Tetragonal YSc2Ga2N5 from first principles

This crystal was derived from YSc2In2N5 (I4/mmm; itself made from ScN by substitution) by replacing In by Ga.

r2SCAN: meta-GGA DFT (our DFT code), gave the structure
HSE06: hybrid DFT (our DFT code), relaxed for itself
PBEsol: plane-wave DFT (our DFT code), relaxed for itself

Computing times, on virtual CPUs of a shared AMD EPYC server
Method | k-points | One run
r2SCAN (our DFT code) | 9×9×9 | 60 s on 1 CPU
r2SCAN (VASP) | 9×9×9 | not given
PBEsol (our DFT code) | 9×9×9 | 50 s on 1 CPU
LAK (VASP) | 9×9×9 | not given
RS-DDH (our DFT code) | 5×5×5 | 65 s on 2 CPUs
HSE06 (our DFT code) | 9×9×9 | 40 s on 12 CPUs
One run is the wall time to compute the 10-atom cell from scratch, at fixed geometry with those k-points, plus any analysis of its bands, orbitals and charges, which differs between methods. One run of RS-DDH (our DFT code) leaves out the run for its permittivity.

A machine-learned potential finds that this structure, once disturbed, distorts and gains at least 48 meV per atom.

The crystal is tetragonal (I4/mmm). Its primitive cell in JSON:
{"lattice_angstrom": [[0.0, -3.2146, 0.0], [-3.2146, 0.0, 0.0], [1.6073, -1.6073, -11.1603]], "species": ["N", "N", "N", "N", "N", "Sc", "Sc", "Y", "Ga", "Ga"], "fractional": [[0.1047, 0.8953, 0.7906], [0.6989, 0.3011, 0.6021], [0.3011, 0.6989, 0.3979], [0.8953, 0.1047, 0.2094], [0.5, 0.5, 0.0], [0.1993, 0.8007, 0.6015], [0.8007, 0.1993, 0.3985], [0.0, 0.0, 0.0], [0.6048, 0.3952, 0.7903], [0.3952, 0.6048, 0.2097]]}

At 0 K, PBEsol finds it unstable, with imaginary vibration at the zone centre (down to 168i cm⁻¹).

Property | r2SCAN | HSE06 | PBEsol
Band gap (eV) | 0.51 | 1.28 | 0.05
Formation energy (eV/atom) | −1.183 | −1.081 | −1.109
Volume per atom (Å³) | 11.53 | 11.43 | 11.37
Harmonic-mean hole mass (m_e) | 0.33 | 0.35 | n/a
Highest TO phonon at Γ (cm⁻¹) | n/a | n/a | 687

In r2SCAN the valence edge is mainly N p.